Computed properties of MnRuBiP3 (Pm)

MnRuBiP3 was modelled from MnRuAs4 (P2/m) by replacing As by P, then replacing 25% of the P by Bi in an ordered pattern.

r2SCAN: meta-GGA DFT (VASP), gave the structure
PBEsol: plane-wave DFT (VASP), relaxed for itself
MACE-MPA-0: machine-learned potential, relaxed for itself

Computing times, on virtual CPUs of a shared Intel Xeon server
Method | k-points | One run
r2SCAN (VASP) | 7×12×6 | not given
r2SCAN (GPAW) | 7×12×6 | 2.4 min on 8 CPUs
PBEsol (VASP) | 7×12×6 | not given
v2-sregTM (VASP) | 7×12×6 | not given
MACE-MPA-0 | n/a | under 1 s on 1 CPU
PBEsol+DMFT (w2dynamics) | 12×8×6 | not given
One run is the wall time to compute the 6-atom cell from scratch, at fixed geometry with those k-points, plus any analysis of its bands, orbitals and charges, which differs between methods. DMFT's k-points and times are for primitive cells, which can have fewer atoms, and one run covers its bands and all the iterations of its loop.

The properties listed below are for a state with no moment on Mn. The formation energy's elemental references include antiferromagnetic fcc Mn and orthorhombic P. The density of states is a broadened average over interpolated bands, and can be 20% or more from the value at the Fermi level itself.

Monoclinic, Pm (No. 6), with a = 5.144 Å, b = 3.049 Å, c = 6.201 Å, β = 93.7°
Mn 1a (0.988, 0, 0.027)
Bi 1a (0.159, 0, 0.644)
P 1a (0.805, 0, 0.326), 1b (0.321, 1/2, 0.128), 1b (0.679, 1/2, 0.890)
Ru 1b (0.547, 1/2, 0.484)

At 0 K, MACE-MPA-0 finds no imaginary vibration in a supercell of 24 atoms. Its r2SCAN energy of mixing from MnRuP4 and MnRuBi4 in the P2/m structure is +233 meV/atom.

Formation energy (eV/atom): r2SCAN gives −0.128, PBEsol gives −0.255, MACE-MPA-0 gives −0.225
Volume per atom (Å³): r2SCAN gives 16.17, PBEsol gives 15.77, MACE-MPA-0 gives 16.50
Bulk modulus (GPa): MACE-MPA-0 gives 86
Density of states within 0.4 eV of E_F (states/eV per atom): r2SCAN gives 0.45, PBEsol gives 0.48

It has no band gap in r2SCAN, and the states at the Fermi level are mainly Mn d and Ru d. Dynamical mean-field theory (PBEsol+DMFT in w2dynamics; U = 6 eV and J = 0.76 eV on Mn d; U = 4.7 eV and J = 0.62 eV on Ru d; a static U of 2 eV on P p) describes the paramagnet at 600 K. Such results depend on U and J, and some true Mott insulators stay metals. The paramagnet is a Fermi liquid. It has a mass enhancement of 1.5 and unscreened d moments of up to 0.7 μB.